Relaxed structures: V3Al

Films of V3Al with (010) faces were cut to different thicknesses. Each has the bulk's composition, and bare surfaces. Indices refer to the conventional cell of the ordered crystal (Cmmm). On the cubic axes of the simpler crystal in which Al and V aren't told apart, (010) is of the type {110}. The in-plane lattice was held at the bulk's, and all atoms relaxed.

The (010) surface of V3Al (Cmmm), 4.2 Å film, relaxed in r2SCAN:
8
Lattice="8.4279 0 0 0 3.0687 0 0 0 15.1241" pbc="T T F"
Al 4.214 1.534 6.417
V 0 1.534 6.638
V 2.055 0 6.687
V 6.373 0 6.687
V 2.055 1.534 8.437
V 6.373 1.534 8.437
V 0 0 8.486
Al 4.214 0 8.707

The (010) surface of V3Al (Cmmm), 4.2 Å film, relaxed in PBEsol:
8
Lattice="8.3452 0 0 0 3.0377 0 0 0 15.1241" pbc="T T F"
Al 4.173 1.519 6.393
V 0 1.519 6.598
V 1.995 0 6.673
V 6.35 0 6.673
V 0 0 8.526
V 1.995 1.519 8.451
V 6.35 1.519 8.451
Al 4.173 0 8.732

The (010) surface of V3Al (Cmmm), 6.4 Å film, relaxed in r2SCAN:
12
Lattice="8.4279 0 0 0 3.0687 0 0 0 17.2483" pbc="T T F"
Al 4.214 1.534 6.371
V 0 1.534 6.538
V 1.924 0 6.643
V 6.504 0 6.643
V 0 0 8.624
Al 4.214 0 8.624
V 2.064 1.534 8.624
V 6.364 1.534 8.624
V 1.924 0 10.605
V 6.504 0 10.605
V 0 1.534 10.711
Al 4.214 1.534 10.878

The (010) surface of V3Al (Cmmm), 6.4 Å film, relaxed in PBEsol:
12
Lattice="8.3452 0 0 0 3.0377 0 0 0 17.2483" pbc="T T F"
Al 4.173 1.519 6.346
V 0 1.519 6.546
V 1.901 0 6.647
V 6.444 0 6.647
V 0 0 8.624
Al 4.173 0 8.624
V 2.032 1.519 8.624
V 6.313 1.519 8.624
V 1.901 0 10.602
V 6.444 0 10.602
V 0 1.519 10.702
Al 4.173 1.519 10.903

The (010) surface of V3Al (Cmmm), 8.5 Å film, relaxed in r2SCAN:
16
Lattice="8.4279 0 0 0 3.0687 0 0 0 19.3724" pbc="T T F"
Al 4.214 1.534 6.376
V 0 1.534 6.633
V 1.945 0 6.689
V 6.483 0 6.689
V 0 0 8.646
Al 4.214 0 8.594
V 2.072 1.534 8.602
V 6.356 1.534 8.602
V 0 1.534 10.726
V 2.072 0 10.77
V 6.356 0 10.77
Al 4.214 1.534 10.778
V 0 0 12.74
V 1.945 1.534 12.683
V 6.483 1.534 12.683
Al 4.214 0 12.996

The (010) surface of V3Al (Cmmm), 8.5 Å film, relaxed in PBEsol:
16
Lattice="8.3452 0 0 0 3.0377 0 0 0 19.3724" pbc="T T F"
Al 4.173 1.519 6.337
V 0 1.519 6.633
V 1.92 0 6.683
V 6.425 0 6.683
Al 4.173 0 8.586
V 2.037 1.519 8.606
V 6.308 1.519 8.606
V 0 0 8.657
V 0 1.519 10.716
V 2.037 0 10.767
V 6.308 0 10.767
Al 4.173 1.519 10.787
V 0 0 12.739
V 1.92 1.519 12.69
V 6.425 1.519 12.69
Al 4.173 0 13.036
